Relaxed structures: CaIrO3

In CaIrO3, one Ir atom in 6 was replaced by Fe, In or Sb. All runs used one cell of 30 atoms, in which the atoms and the lattice relaxed.

Fe substituting for Ir in CaIrO3 (Cmcm), 1 in 6, spin-polarized, relaxed in r2SCAN:
{"group": "C2/m", "cell": {"a": 9.829, "b": 9.426, "c": 7.269, "beta": 90.09}, "sites": [["Ca", "4i", 0.2496, 0, 0.752], ["Ca", "8j", 0.2497, 0.334, 0.7558], ["Fe", "2a", 0, 0, 0], ["Ir", "2c", 0, 0, 0.5], ["Ir", "4g", 0, 0.3295, 0], ["Ir", "4h", 0, 0.3332, 0.5], ["O", "4i", 0.0723, 0, 0.2535], ["O", "4i", 0.1248, 0.5, 0.9493], ["O", "4i", 0.1259, 0.5, 0.5489], ["O", "8j", 0.0758, 0.3327, 0.2493], ["O", "8j", 0.1254, 0.165, 0.5505], ["O", "8j", 0.129, 0.1645, 0.9481]]}

Fe substituting for Ir in CaIrO3 (Cmcm), 1 in 6, spin-polarized, relaxed in PBEsol:
{"group": "C2/m", "cell": {"a": 9.73, "b": 9.424, "c": 7.201, "beta": 90.33}, "sites": [["Ca", "4i", 0.2473, 0, 0.7516], ["Ca", "8j", 0.2495, 0.1654, 0.2441], ["Fe", "2a", 0, 0, 0], ["Ir", "2c", 0, 0, 0.5], ["Ir", "4g", 0, 0.3294, 0], ["Ir", "4h", 0, 0.3334, 0.5], ["O", "4i", 0.0694, 0, 0.2439], ["O", "4i", 0.1246, 0.5, 0.9503], ["O", "4i", 0.1268, 0.5, 0.5491], ["O", "8j", 0.0767, 0.3332, 0.2504], ["O", "8j", 0.1255, 0.1661, 0.5493], ["O", "8j", 0.1286, 0.1656, 0.9485]]}

In substituting for Ir in CaIrO3 (Cmcm), 1 in 6, relaxed in r2SCAN:
{"group": "C2/m", "cell": {"a": 9.892, "b": 9.516, "c": 7.332, "beta": 90.02}, "sites": [["Ca", "4i", 0.2463, 0.5, 0.7495], ["Ca", "8j", 0.2486, 0.3328, 0.2453], ["In", "2a", 0, 0, 0], ["Ir", "2c", 0, 0, 0.5], ["Ir", "4g", 0, 0.3333, 0], ["Ir", "4h", 0, 0.3327, 0.5], ["O", "4i", 0.0861, 0, 0.7371], ["O", "4i", 0.1244, 0.5, 0.4523], ["O", "4i", 0.126, 0.5, 0.0492], ["O", "8j", 0.0734, 0.3344, 0.7507], ["O", "8j", 0.1212, 0.165, 0.4456], ["O", "8j", 0.1329, 0.1743, 0.055]]}

In substituting for Ir in CaIrO3 (Cmcm), 1 in 6, relaxed in PBEsol:
{"group": "C2/m", "cell": {"a": 9.821, "b": 9.511, "c": 7.307, "beta": 90.02}, "sites": [["Ca", "4i", 0.2467, 0.5, 0.2508], ["Ca", "8j", 0.2483, 0.3327, 0.7547], ["In", "2a", 0, 0, 0], ["Ir", "2c", 0, 0, 0.5], ["Ir", "4g", 0, 0.3335, 0], ["Ir", "4h", 0, 0.3327, 0.5], ["O", "4i", 0.0879, 0, 0.2632], ["O", "4i", 0.1241, 0.5, 0.5476], ["O", "4i", 0.1259, 0.5, 0.951], ["O", "8j", 0.0741, 0.3347, 0.2495], ["O", "8j", 0.1208, 0.1652, 0.5548], ["O", "8j", 0.1332, 0.1752, 0.9451]]}

Sb substituting for Ir in CaIrO3 (Cmcm), 1 in 6, relaxed in r2SCAN:
{"group": "C2/m", "cell": {"a": 9.861, "b": 9.487, "c": 7.318, "beta": 90.49}, "sites": [["Ca", "4i", 0.2412, 0.5, 0.2644], ["Ca", "8j", 0.245, 0.3329, 0.7488], ["Ir", "2c", 0, 0, 0.5], ["Ir", "4g", 0, 0.3322, 0], ["Ir", "4h", 0, 0.3317, 0.5], ["O", "4i", 0.0819, 0, 0.2487], ["O", "4i", 0.1239, 0.5, 0.954], ["O", "4i", 0.1256, 0.5, 0.5523], ["O", "8j", 0.0757, 0.3301, 0.2512], ["O", "8j", 0.1254, 0.1663, 0.5496], ["O", "8j", 0.1293, 0.1592, 0.9473], ["Sb", "2a", 0, 0, 0]]}

Sb substituting for Ir in CaIrO3 (Cmcm), 1 in 6, relaxed in PBEsol:
{"group": "C2/m", "cell": {"a": 9.791, "b": 9.483, "c": 7.296, "beta": 90.55}, "sites": [["Ca", "4i", 0.2407, 0.5, 0.265], ["Ca", "8j", 0.2443, 0.3328, 0.7485], ["Ir", "2c", 0, 0, 0.5], ["Ir", "4g", 0, 0.332, 0], ["Ir", "4h", 0, 0.3318, 0.5], ["O", "4i", 0.084, 0, 0.2508], ["O", "4i", 0.1239, 0.5, 0.9548], ["O", "4i", 0.1251, 0.5, 0.5522], ["O", "8j", 0.0765, 0.3299, 0.2511], ["O", "8j", 0.1249, 0.1661, 0.5499], ["O", "8j", 0.1301, 0.1614, 0.948], ["Sb", "2a", 0, 0, 0]]}
